Computed properties of Rb2NiTe2 (Immm)

The starting structure is that of Rb2PdTe2 (Immm), with Pd replaced by Ni.

We optimised the atoms and lattice with plane-wave PBE in our DFT code, keeping the symmetry. We then ran the hybrid PBE0 (our DFT code) on the result. For comparison we relaxed it with the machine-learned potential MACE-MPA-0 and r2SCAN+rVV10 (our DFT code).

Computing times, on virtual CPUs of a shared Intel Xeon (Granite Rapids) server
Method | k-points | One run
PBE (our DFT code) | 7×7×7 | 83 s on 1 CPU
r2SCAN+rVV10 (our DFT code) | 7×7×7 | 2.1 min on 1 CPU
PBE0 (our DFT code) | 4×4×4 | 3.8 min on 2 CPUs
MACE-MPA-0 | n/a | under 1 s on 1 CPU
One run is the wall time to compute the 5-atom cell from scratch, at fixed geometry with those k-points, plus any analysis of its bands, orbitals and charges, which differs between methods.

The properties listed below are for a state with no moment on Ni. Spin-orbit coupling is left out of the properties listed below, though the crystal holds Te. In PBE, the conduction edge lies off the points of symmetry and was only roughly located, which at times puts the electron mass 10% or more off.

The crystal is orthorhombic (Immm). Its primitive cell in extended XYZ format, in Å:
5
Lattice="4.0907 5.4552 -1.955 -4.0907 5.4552 1.955 4.0907 -5.4552 1.955" pbc="T T T"
Ni 0 0 0
Rb 4.091 2.157 0
Rb 0 3.299 1.955
Te 1.657 0 1.955
Te 2.434 5.455 0

At 0 K, PBE finds almost no stiffness against one strain, though PBE in the program Quantum ESPRESSO finds no imaginary vibration at the zone centre.

Property | Method and value
Band gap (eV) | PBE gives 0.38, PBE0 gives 1.99, r2SCAN+rVV10 gives 0.72
Formation energy (eV/atom) | PBE gives −0.653, MACE-MPA-0 gives −0.666, r2SCAN+rVV10 gives −0.789
Volume per atom (Å³) | PBE gives 34.90, MACE-MPA-0 gives 34.89, r2SCAN+rVV10 gives 33.07
Harmonic-mean electron mass (m_e) | PBE gives 0.547
Highest TO phonon at Γ (cm⁻¹) | PBE gives 228, MACE-MPA-0 gives 223, r2SCAN+rVV10 gives 240

In PBE the gap is indirect; the valence edge is mainly Ni d and Te p; the conduction edge is mainly Ni d and Te p.